Relaxed structures: Zr2N2O

Films of Zr2N2O were cut with (001), (010), (100) or (110) faces. Each has the bulk's composition, and bare surfaces. Indices refer to the conventional cell of the ordered crystal (C2/m). The in-plane lattice was held at the bulk's, and all atoms relaxed.

Zr2N2O (C2/m), relaxed in HSE06:
{"group": "C2/m", "cell": {"a": 10.668, "b": 4.218, "c": 6.941, "beta": 116.64}, "sites": [["N", "4i", 0.032, 0.5, 0.225], ["N", "4i", 0.1589, 0, 0.0389], ["O", "4i", 0.1363, 0, 0.6182], ["Zr", "4i", 0.0191, 0, 0.282], ["Zr", "4i", 0.1737, 0.5, 0.0937]]}

Zr2N2O (C2/m), relaxed in r2SCAN+D3(BJ)-ATM:
{"group": "C2/m", "cell": {"a": 10.592, "b": 4.263, "c": 6.845, "beta": 115.9}, "sites": [["N", "4i", 0.0304, 0.5, 0.2267], ["N", "4i", 0.1582, 0, 0.0462], ["O", "4i", 0.1372, 0, 0.6176], ["Zr", "4i", 0.022, 0, 0.2808], ["Zr", "4i", 0.1739, 0.5, 0.0939]]}

The (001) surface of Zr2N2O (C2/m), 12.2 Å film, relaxed in HSE06:
20
Lattice="4.2292 0 0 -2.1146 5.3206 0 0 0 23.8059" pbc="T T F"
O 0 0.324 6.501
Zr 0 2.116 7.134
N 2.115 2.54 7.327
Zr 2.115 4.448 8.143
N 0 4.522 8.58
N 0 1.413 9.078
Zr 2.115 1.32 9.447
N 2.115 3.265 10.181
Zr 0 3.569 10.512
O 2.115 0.222 11.194
O 0 3.326 12.612
Zr 0 5.299 13.294
N 0 0.283 13.625
Zr 0 2.227 14.359
N 2.115 2.134 14.728
N 0 4.346 15.226
Zr 2.115 4.42 15.662
N 0 1.007 16.479
Zr 2.115 1.432 16.672
O 2.115 3.224 17.305

The (001) surface of Zr2N2O (C2/m), 12.2 Å film, relaxed in PBEsol:
20
Lattice="4.2689 0 0 -2.1345 5.2423 0 0 0 23.8059" pbc="T T F"
O 0 0.382 6.545
Zr 0 2.18 7.196
N 2.134 2.521 7.386
Zr 2.134 4.437 8.194
N 0 4.469 8.567
N 0 1.446 9.141
Zr 2.134 1.334 9.448
N 2.134 3.274 10.205
Zr 0 3.507 10.519
O 2.134 0.247 11.204
O 0 3.249 12.602
Zr 0 5.231 13.287
N 0 0.221 13.601
Zr 0 2.161 14.358
N 2.134 2.05 14.665
N 0 4.269 15.239
Zr 2.134 4.3 15.612
N 0 0.974 16.42
Zr 2.134 1.315 16.61
O 2.134 3.113 17.261

The (001) surface of Zr2N2O (C2/m), 12.2 Å film, relaxed in r2SCAN:
20
Lattice="4.2504 0 0 -2.1252 5.3342 0 0 0 23.8059" pbc="T T F"
O 0 0.338 6.487
Zr 0 2.141 7.126
N 2.125 2.558 7.315
Zr 2.125 4.471 8.132
N 0 4.54 8.566
N 0 1.433 9.08
Zr 2.125 1.33 9.447
N 2.125 3.283 10.183
Zr 0 3.576 10.507
O 2.125 0.229 11.195
O 0 3.328 12.611
Zr 0 5.315 13.299
N 0 0.274 13.623
Zr 0 2.227 14.359
N 2.125 2.124 14.726
N 0 4.351 15.24
Zr 2.125 4.419 15.674
N 0 0.999 16.491
Zr 2.125 1.416 16.68
O 2.125 3.219 17.319

The (001) surface of Zr2N2O (C2/m), 12.2 Å film, relaxed in r2SCAN+D3(BJ)-ATM:
20
Lattice="4.2632 0 0 -2.1316 5.2963 0 0 0 23.8059" pbc="T T F"
O 0 0.359 6.506
Zr 0 2.16 7.149
N 2.132 2.547 7.34
Zr 2.132 4.46 8.156
N 0 4.512 8.566
N 0 1.44 9.104
Zr 2.132 1.333 9.45
N 2.132 3.279 10.195
Zr 0 3.545 10.513
O 2.132 0.238 11.199
O 0 3.294 12.606
Zr 0 5.283 13.292
N 0 0.252 13.611
Zr 0 2.199 14.356
N 2.132 2.091 14.702
N 0 4.316 15.24
Zr 2.132 4.368 15.65
N 0 0.984 16.466
Zr 2.132 1.371 16.657
O 2.132 3.173 17.299

The (010) surface of Zr2N2O (C2/m), 8.5 Å film, relaxed in HSE06:
40
Lattice="9.7749 0.0384 0 -1.5615 6.7284 0 0 0 19.403" pbc="T T F"
O 6.199 0.107 6.313
O 2.014 6.66 6.313
Zr 1.492 0.576 6.561
N 9.231 1.28 6.609
Zr 4.692 1.73 6.644
N 2.816 2.685 6.566
N 5.397 4.082 6.566
Zr 3.521 5.036 6.644
N -1.017 5.487 6.609
Zr 6.721 6.19 6.561
N 1.421 0.767 8.599
Zr 9.145 1.799 8.574
N 4.704 2.046 8.628
Zr 2.51 2.831 8.624
O 7.686 3.28 8.634
O 0.527 3.486 8.634
Zr 5.703 3.935 8.624
N 3.509 4.721 8.628
Zr -0.932 4.968 8.574
N 6.792 6 8.599
O 6.195 0.141 10.769
Zr 1.597 0.552 10.779
N 9.178 1.376 10.775
Zr 4.736 1.623 10.829
N 2.686 2.616 10.804
N 5.528 4.15 10.804
Zr 3.477 5.144 10.829
N -0.964 5.391 10.775
Zr 6.617 6.215 10.779
O 2.018 6.625 10.769
N 1.291 0.699 12.837
Zr 9.189 1.691 12.759
N 4.651 2.142 12.794
Zr 2.615 2.807 12.842
Zr 5.599 3.96 12.842
N 3.562 4.625 12.794
Zr -0.976 5.075 12.759
N 6.923 6.068 12.837
O 7.683 3.315 13.09
O 0.531 3.452 13.09

The (010) surface of Zr2N2O (C2/m), 8.5 Å film, relaxed in PBEsol:
40
Lattice="9.7359 0.0008 0 -1.5805 6.5881 0 0 0 19.403" pbc="T T F"
O 6.181 0.106 6.271
O 1.975 6.483 6.271
Zr 1.492 0.573 6.518
Zr 6.664 6.016 6.518
N 9.201 1.249 6.574
Zr 4.701 1.697 6.623
N 2.782 2.654 6.552
N 5.373 3.935 6.552
Zr 3.455 4.892 6.623
N -1.045 5.34 6.574
N 1.419 0.683 8.58
Zr 9.078 1.694 8.56
N 4.66 1.96 8.619
Zr 2.497 2.746 8.629
O 7.633 3.169 8.635
O 0.523 3.42 8.635
Zr 5.658 3.843 8.629
N 3.495 4.629 8.619
Zr -0.922 4.895 8.56
N 6.737 5.906 8.58
O 6.181 0.126 10.768
Zr 1.581 0.549 10.774
N 9.154 1.335 10.784
Zr 4.736 1.602 10.843
N 2.659 2.611 10.823
N 5.496 3.978 10.823
Zr 3.42 4.987 10.843
N -0.998 5.254 10.784
Zr 6.575 6.04 10.774
O 1.974 6.463 10.768
Zr 9.113 1.598 12.78
N 4.613 2.046 12.829
N 3.543 4.543 12.829
Zr -0.957 4.991 12.78
N 1.296 0.64 12.851
Zr 2.586 2.722 12.885
Zr 5.569 3.867 12.885
N 6.86 5.949 12.851
O 7.633 3.189 13.132
O 0.523 3.4 13.132

The (010) surface of Zr2N2O (C2/m), 8.5 Å film, relaxed in r2SCAN:
40
Lattice="9.8122 0.0406 0 -1.566 6.7286 0 0 0 19.403" pbc="T T F"
O 6.224 0.114 6.297
O 2.023 6.655 6.297
Zr 1.503 0.576 6.541
Zr 6.743 6.194 6.541
N 9.264 1.289 6.591
Zr 4.724 1.739 6.629
N 2.825 2.699 6.554
N 5.421 4.07 6.554
Zr 3.522 5.031 6.629
N -1.018 5.48 6.591
N 1.43 0.752 8.591
Zr 9.172 1.795 8.568
N 4.725 2.042 8.623
Zr 2.518 2.832 8.621
O 7.716 3.283 8.631
O 0.531 3.487 8.631
Zr 5.728 3.937 8.621
N 3.521 4.727 8.623
Zr -0.926 4.974 8.568
N 6.817 6.017 8.591
O 6.22 0.143 10.772
Zr 1.605 0.553 10.782
N 9.21 1.383 10.78
Zr 4.763 1.63 10.835
N 2.693 2.632 10.812
N 5.553 4.137 10.812
Zr 3.483 5.139 10.835
N -0.964 5.386 10.78
Zr 6.641 6.217 10.782
O 2.026 6.627 10.772
N 1.298 0.685 12.849
Zr 9.211 1.687 12.774
N 4.672 2.136 12.812
N 3.575 4.633 12.812
Zr -0.965 5.083 12.774
N 6.948 6.084 12.849
Zr 2.62 2.809 12.862
Zr 5.626 3.96 12.862
O 7.712 3.311 13.106
O 0.534 3.458 13.106

The (010) surface of Zr2N2O (C2/m), 8.5 Å film, relaxed in r2SCAN+D3(BJ)-ATM:
40
Lattice="9.7863 0.0273 0 -1.5707 6.6584 0 0 0 19.403" pbc="T T F"
O 6.21 0.117 6.278
O 2.005 6.568 6.278
Zr 1.5 0.573 6.522
N 2.808 2.683 6.549
N 5.408 4.002 6.549
Zr 6.715 6.113 6.522
N 9.241 1.278 6.576
Zr 4.725 1.723 6.621
Zr 3.49 4.962 6.621
N -1.025 5.408 6.576
N 1.426 0.715 8.583
Zr 9.131 1.749 8.561
N 4.705 2.003 8.619
Zr 2.51 2.793 8.623
O 7.686 3.233 8.633
O 0.529 3.453 8.633
Zr 5.705 3.893 8.623
N 3.51 4.683 8.619
Zr -0.916 4.937 8.561
N 6.789 5.971 8.583
O 6.208 0.137 10.77
Zr 1.598 0.55 10.78
N 9.189 1.367 10.784
Zr 4.763 1.621 10.842
N 2.681 2.628 10.82
N 5.534 4.057 10.82
Zr 3.453 5.065 10.842
N -0.973 5.319 10.784
Zr 6.618 6.136 10.78
O 2.008 6.549 10.77
Zr 9.169 1.647 12.782
N 4.653 2.093 12.827
N 3.563 4.593 12.827
Zr -0.953 5.039 12.782
N 1.3 0.659 12.854
Zr 2.608 2.77 12.881
Zr 5.608 3.916 12.881
N 6.915 6.026 12.854
O 7.684 3.253 13.124
O 0.532 3.433 13.124

The (100) surface of Zr2N2O (C2/m), 9.5 Å film, relaxed in HSE06:
20
Lattice="4.2292 0 0 0 6.907 0 0 0 21.0169" pbc="T T F"
N 2.115 4.743 6.612
Zr 0 4.793 6.648
O 2.115 1.092 6.835
Zr 2.115 2.836 7.882
N 0 3.245 7.864
Zr 2.115 6.619 8.146
N 0 6.037 8.25
O 2.115 1.252 9.478
N 2.115 4.1 9.712
Zr 0 4.486 9.862
Zr 2.115 2.44 11.154
N 0 2.825 11.305
O 0 5.674 11.539
N 2.115 0.889 12.767
Zr 0 0.306 12.871
Zr 0 4.09 13.135
N 2.115 3.681 13.153
O 0 5.834 14.181
Zr 2.115 2.133 14.369
N 0 2.183 14.405

The (100) surface of Zr2N2O (C2/m), 9.5 Å film, relaxed in PBEsol:
20
Lattice="4.2689 0 0 0 6.775 0 0 0 21.0169" pbc="T T F"
N 2.134 4.623 6.653
Zr 0 4.659 6.651
O 2.134 1.024 6.841
Zr 2.134 2.744 7.901
N 0 3.121 7.884
N 0 5.904 8.242
Zr 2.134 6.411 8.168
O 2.134 1.195 9.499
N 2.134 4.063 9.714
Zr 0 4.393 9.86
Zr 2.134 2.401 11.157
N 0 2.73 11.303
O 0 5.599 11.518
Zr 0 0.382 12.849
N 2.134 0.89 12.775
N 2.134 3.672 13.133
Zr 0 4.05 13.116
O 0 5.769 14.176
Zr 2.134 2.134 14.366
N 0 2.17 14.364

The (100) surface of Zr2N2O (C2/m), 9.5 Å film, relaxed in r2SCAN:
20
Lattice="4.2504 0 0 0 6.9082 0 0 0 21.0169" pbc="T T F"
N 2.125 4.741 6.607
Zr 0 4.785 6.63
O 2.125 1.083 6.818
Zr 2.125 2.828 7.872
N 0 3.229 7.852
Zr 2.125 6.603 8.138
N 0 6.034 8.24
O 2.125 1.242 9.479
N 2.125 4.109 9.708
Zr 0 4.49 9.862
Zr 2.125 2.437 11.155
N 0 2.817 11.309
O 0 5.684 11.538
N 2.125 0.893 12.777
Zr 0 0.324 12.879
Zr 0 4.099 13.145
N 2.125 3.698 13.165
O 0 5.844 14.199
Zr 2.125 2.142 14.387
N 0 2.186 14.41

The (100) surface of Zr2N2O (C2/m), 9.5 Å film, relaxed in r2SCAN+D3(BJ)-ATM:
20
Lattice="4.2632 0 0 0 6.8413 0 0 0 21.0169" pbc="T T F"
Zr 0 4.724 6.631
N 2.132 4.672 6.614
O 2.132 1.046 6.825
Zr 2.132 2.784 7.875
N 0 3.175 7.862
N 0 5.969 8.239
Zr 2.132 6.507 8.159
O 2.132 1.217 9.49
N 2.132 4.089 9.707
Zr 0 4.441 9.858
Zr 2.132 2.418 11.159
N 0 2.771 11.31
O 0 5.643 11.527
N 2.132 0.891 12.778
Zr 0 0.352 12.858
Zr 0 4.076 13.142
N 2.132 3.685 13.155
O 0 5.814 14.191
Zr 2.132 2.136 14.386
N 0 2.188 14.403

The (110) surface of Zr2N2O (C2/m), 11.7 Å film, relaxed in HSE06:
30
Lattice="6.907 -0.0466 0 -2.332 5.2291 0 0 0 24.4549" pbc="T T F"
N -1.044 4.812 6.651
Zr -0.102 0.783 7.15
O 0.957 2.367 7.623
N 4.898 2.037 7.815
Zr -0.66 3.716 8.252
Zr 2.794 3.059 8.42
O 1.325 4.541 8.882
N 4.129 4.784 8.88
Zr 4.726 0.919 9.57
N 3.13 2.257 10.162
N -0.917 2.848 10.442
Zr 4.48 4.05 10.986
N 5.034 0.267 11.636
O 0.968 0.527 11.629
Zr 2.764 1.465 12.238
Zr -0.473 1.898 12.217
O 1.323 2.836 12.826
N 4.164 3.049 12.819
Zr 2.387 4.496 13.469
N 3.208 0.515 14.013
N 6.069 1.059 14.292
Zr 4.472 2.398 14.885
N 2.738 3.761 15.575
O -1.365 4.051 15.573
Zr 6.404 0.257 16.035
Zr 0.619 4.877 16.203
N 4.3 1.28 16.64
O 1.334 0.996 16.832
Zr 2.394 2.58 17.305
N 1.004 3.781 17.804

The (110) surface of Zr2N2O (C2/m), 11.7 Å film, relaxed in PBEsol:
30
Lattice="6.775 0 0 -2.2523 5.1927 0 0 0 24.4549" pbc="T T F"
N -1.066 4.789 6.576
Zr -0.171 0.848 7.111
O 0.937 2.392 7.587
N 4.74 2.117 7.791
Zr -0.663 3.771 8.224
Zr 2.752 3.105 8.384
O 1.271 4.602 8.839
N 4.096 4.85 8.862
Zr 4.632 0.989 9.57
N 3.051 2.335 10.162
N -0.879 2.807 10.41
Zr 4.405 4.077 10.969
N 4.874 0.311 11.638
O 0.969 0.521 11.623
Zr 2.745 1.46 12.225
Zr -0.475 1.905 12.23
O 1.301 2.844 12.832
N 4.172 3.054 12.817
Zr 2.388 4.481 13.486
N 3.15 0.558 14.045
N 5.994 1.031 14.293
Zr 4.413 2.377 14.885
N 2.697 3.708 15.593
O -1.253 3.956 15.615
Zr 6.294 0.26 16.071
Zr 0.682 4.787 16.231
N 4.306 1.248 16.663
O 1.333 0.973 16.868
Zr 2.441 2.517 17.344
N 1.084 3.769 17.879

The (110) surface of Zr2N2O (C2/m), 11.7 Å film, relaxed in r2SCAN:
30
Lattice="6.9082 -0.0427 0 -2.3293 5.2483 0 0 0 24.4549" pbc="T T F"
N -1.042 4.831 6.624
Zr -0.112 0.788 7.128
O 0.955 2.374 7.606
N 4.875 2.057 7.799
Zr -0.659 3.737 8.237
Zr 2.805 3.066 8.395
O 1.313 4.565 8.865
N 4.135 4.813 8.866
Zr 4.716 0.917 9.561
N 3.124 2.27 10.154
N -0.909 2.862 10.431
Zr 4.486 4.072 10.98
N 5.019 0.274 11.635
O 0.971 0.528 11.626
Zr 2.77 1.466 12.236
Zr -0.476 1.912 12.219
O 1.323 2.849 12.829
N 4.183 3.061 12.82
Zr 2.387 4.511 13.474
N 3.203 0.516 14.023
N 6.079 1.065 14.301
Zr 4.486 2.418 14.894
N 2.738 3.771 15.589
O -1.348 4.061 15.59
Zr 6.398 0.269 16.06
Zr 0.623 4.889 16.217
N 4.327 1.278 16.656
O 1.339 1.004 16.849
Zr 2.406 2.589 17.327
N 1.006 3.795 17.831

The (110) surface of Zr2N2O (C2/m), 11.7 Å film, relaxed in r2SCAN+D3(BJ)-ATM:
30
Lattice="6.8411 -0.0237 0 -2.2924 5.2286 0 0 0 24.4549" pbc="T T F"
N -1.045 4.82 6.594
Zr -0.138 0.813 7.106
O 0.943 2.385 7.587
N 4.799 2.085 7.791
Zr -0.658 3.758 8.225
Zr 2.777 3.08 8.385
O 1.286 4.586 8.853
N 4.112 4.834 8.858
Zr 4.669 0.947 9.56
N 3.083 2.298 10.155
N -0.891 2.843 10.42
Zr 4.448 4.078 10.975
N 4.942 0.292 11.637
O 0.969 0.525 11.624
Zr 2.756 1.46 12.23
Zr -0.475 1.916 12.225
O 1.312 2.85 12.83
N 4.18 3.06 12.818
Zr 2.381 4.502 13.48
N 3.172 0.532 14.035
N 6.039 1.053 14.3
Zr 4.453 2.405 14.895
N 2.717 3.746 15.597
O -1.298 4.018 15.602
Zr 6.345 0.271 16.07
Zr 0.646 4.846 16.23
N 4.323 1.267 16.664
O 1.338 0.99 16.868
Zr 2.418 2.563 17.349
N 1.034 3.784 17.861
